Relaxed structures: Ru5Ni3

Biaxial strain was applied to Ru5Ni3 in the (001) plane. Positive strain is tensile. Indices refer to the conventional cell of the ordered crystal (Pmm2). On the hexagonal axes of the simpler crystal in which Ni and Ru aren't told apart, (001) is of the type {10-10}. The atoms and the rest of the lattice relaxed, so that the only stress is the imposed one.

Ru5Ni3 (Pmm2), -1.2% biaxial strain in the (001) plane, relaxed in PBEsol (VASP):
{"group": "Pmm2", "cell": {"a": 2.619, "b": 4.077, "c": 9.148}, "sites": [["Ni", "1a", 0, 0, 0.9162], ["Ni", "1c", 0.5, 0, 0.1646], ["Ni", "1c", 0.5, 0, 0.6696], ["Ru", "1a", 0, 0, 0.4181], ["Ru", "1b", 0, 0.5, 0.0823], ["Ru", "1b", 0, 0.5, 0.5886], ["Ru", "1d", 0.5, 0.5, 0.3268], ["Ru", "1d", 0.5, 0.5, 0.8338]]}

Ru5Ni3 (Pmm2), -2.4% biaxial strain in the (001) plane, relaxed in PBEsol (VASP):
{"group": "Pmm2", "cell": {"a": 2.587, "b": 4.027, "c": 9.253}, "sites": [["Ni", "1a", 0, 0, 0.9169], ["Ni", "1c", 0.5, 0, 0.1652], ["Ni", "1c", 0.5, 0, 0.6704], ["Ru", "1a", 0, 0, 0.4188], ["Ru", "1b", 0, 0.5, 0.0816], ["Ru", "1b", 0, 0.5, 0.5885], ["Ru", "1d", 0.5, 0.5, 0.3257], ["Ru", "1d", 0.5, 0.5, 0.833]]}

Ru5Ni3 (Pmm2), -3.6% biaxial strain in the (001) plane, relaxed in PBEsol (VASP):
{"group": "Pmm2", "cell": {"a": 2.555, "b": 3.978, "c": 9.369}, "sites": [["Ni", "1a", 0, 0, 0.9176], ["Ni", "1c", 0.5, 0, 0.1657], ["Ni", "1c", 0.5, 0, 0.6713], ["Ru", "1a", 0, 0, 0.4197], ["Ru", "1b", 0, 0.5, 0.0807], ["Ru", "1b", 0, 0.5, 0.5884], ["Ru", "1d", 0.5, 0.5, 0.3244], ["Ru", "1d", 0.5, 0.5, 0.8322]]}

Ru5Ni3 (Pmm2), -3.6% biaxial strain in the (001) plane, other dimensions held, relaxed in PBEsol (VASP):
{"group": "Pmm2", "cell": {"a": 2.555, "b": 3.978, "c": 9.052}, "sites": [["Ni", "1a", 0, 0, 0.9167], ["Ni", "1c", 0.5, 0, 0.1639], ["Ni", "1c", 0.5, 0, 0.6712], ["Ru", "1a", 0, 0, 0.4186], ["Ru", "1b", 0, 0.5, 0.0815], ["Ru", "1b", 0, 0.5, 0.5885], ["Ru", "1d", 0.5, 0.5, 0.3259], ["Ru", "1d", 0.5, 0.5, 0.8336]]}
